Tetragonal InAsO4 from first principles

InAsO4 was derived from BiAsO4 (I41/a) by replacing Bi by In.

VASP relaxed the cell in PBEsol, with PBE PAW potentials (O, As, In_d), a 520 eV cutoff, Gaussian smearing of 0.02 eV, at least 30 steps in each loop of a response to a field. That geometry also served for G0W0@PBE (VASP). A copy was also relaxed with the machine-learned potential PET-OMAD-S.

Computing times, on virtual CPUs of a shared Intel Xeon server
Method | k-points | One run
PBEsol (VASP) | 5×5×5 | not given
mBJ (VASP) | 5×5×5 | not given
HSE06@PBE (GPAW) | 3×3×3 | 3 min on 4 CPUs
G0W0@PBE (VASP) | 2×2×2 | not given
PET-OMAD-S | n/a | under 1 s on 1 CPU
One run is the wall time to compute the 12-atom cell from scratch, at fixed geometry with those k-points, plus any analysis of its bands, orbitals and charges, which differs between methods.

The G0W0@PBE gap is rough, as its k-mesh is coarse. The thermal expansion is from quasi-harmonic theory to first order, for the perfect crystal. Against 85 measured crystals, PBEsol's mean coefficient was typically 8% off in insulators and 12% in metals, mostly too low, and one time in ten a quarter off or more. The phonons were computed in supercells, with k-meshes of their own. The learned potential's expansion is only a rough guide: typically 10% off PBEsol's, and at times a third or more.

{"space_group": "I41/a (No. 88, origin choice 1)", "abc_angstrom": [4.856, 4.856, 11.129], "angles": [90, 90, 90], "sites": [["O", "16f", 0.256, 0.1664, 0.0799], ["As", "4a", 0, 0, 0], ["In", "4b", 0, 0, 0.5]]}

Property | PBEsol | G0W0@PBE | PET-OMAD-S
Band gap (eV) | 1.36 | 2.81 | n/a
Formation energy (eV/atom) | −1.454 | n/a | n/a
Volume per atom (Å³) | 10.93 | n/a | 11.04
Mean linear thermal expansion coefficient at 300 K (10⁻⁶/K) | 8.29 | n/a | 8.93

In PBEsol the gap is nearly direct; the valence edge is mainly O p; the conduction edge is mainly In s and O s. mBJ in the program VASP disagrees on the band gap, giving 3.57 eV.

At 0 K, PBEsol finds no imaginary vibration at the zone centre.